Relaxed structures: Ti2SSe2Te

Biaxial strain was applied to Ti2SSe2Te in the (0001) plane. Positive strain is tensile. Indices refer to the conventional cell of the ordered crystal (P3m1). The atoms and the rest of the lattice relaxed, so that the only stress is the imposed one.

Ti2SSe2Te (P3m1), relaxed in rev-vdW-DF2 (Quantum ESPRESSO):
{"group": "P3m1", "cell": {"a": 3.481, "c": 12.947}, "sites": [["S", "1b", "1/3", "2/3", 0.1377], ["Se", "1b", "1/3", "2/3", 0.3752], ["Se", "1c", "2/3", "1/3", 0.6181], ["Te", "1c", "2/3", "1/3", 0.8876], ["Ti", "1b", "1/3", "2/3", 0.7355], ["Ti", "1c", "2/3", "1/3", 0.2459]]}

Ti2SSe2Te (P3m1), -3% biaxial strain in the (0001) plane, relaxed in rev-vdW-DF2 (Quantum ESPRESSO):
{"group": "P3m1", "cell": {"a": 3.378, "c": 13.128}, "sites": [["S", "1b", "1/3", "2/3", 0.1371], ["Se", "1b", "1/3", "2/3", 0.3753], ["Se", "1c", "2/3", "1/3", 0.6159], ["Te", "1c", "2/3", "1/3", 0.8899], ["Ti", "1b", "1/3", "2/3", 0.7353], ["Ti", "1c", "2/3", "1/3", 0.2465]]}

Ti2SSe2Te (P3m1), -1.5% biaxial strain in the (0001) plane, relaxed in rev-vdW-DF2 (Quantum ESPRESSO):
{"group": "P3m1", "cell": {"a": 3.43, "c": 13.04}, "sites": [["S", "1b", "1/3", "2/3", 0.1374], ["Se", "1b", "1/3", "2/3", 0.3752], ["Se", "1c", "2/3", "1/3", 0.6171], ["Te", "1c", "2/3", "1/3", 0.8887], ["Ti", "1b", "1/3", "2/3", 0.7354], ["Ti", "1c", "2/3", "1/3", 0.2462]]}

Ti2SSe2Te (P3m1), +1.5% biaxial strain in the (0001) plane, relaxed in rev-vdW-DF2 (Quantum ESPRESSO):
{"group": "P3m1", "cell": {"a": 3.535, "c": 12.826}, "sites": [["S", "1b", "1/3", "2/3", 0.1377], ["Se", "1b", "1/3", "2/3", 0.3753], ["Se", "1c", "2/3", "1/3", 0.619], ["Te", "1c", "2/3", "1/3", 0.8871], ["Ti", "1b", "1/3", "2/3", 0.7358], ["Ti", "1c", "2/3", "1/3", 0.2452]]}

Ti2SSe2Te (P3m1), +3% biaxial strain in the (0001) plane, relaxed in rev-vdW-DF2 (Quantum ESPRESSO):
{"group": "P3m1", "cell": {"a": 3.587, "c": 12.596}, "sites": [["S", "1b", "1/3", "2/3", 0.1364], ["Se", "1b", "1/3", "2/3", 0.3758], ["Se", "1c", "2/3", "1/3", 0.619], ["Te", "1c", "2/3", "1/3", 0.8879], ["Ti", "1b", "1/3", "2/3", 0.7364], ["Ti", "1c", "2/3", "1/3", 0.2445]]}

Ti2SSe2Te (P3m1), +3% biaxial strain in the (0001) plane, other dimensions held, relaxed in rev-vdW-DF2 (Quantum ESPRESSO):
{"group": "P3m1", "cell": {"a": 3.587, "c": 12.946}, "sites": [["S", "1b", "1/3", "2/3", 0.1396], ["Se", "1b", "1/3", "2/3", 0.3735], ["Se", "1c", "2/3", "1/3", 0.6217], ["Te", "1c", "2/3", "1/3", 0.8845], ["Ti", "1b", "1/3", "2/3", 0.736], ["Ti", "1c", "2/3", "1/3", 0.2448]]}
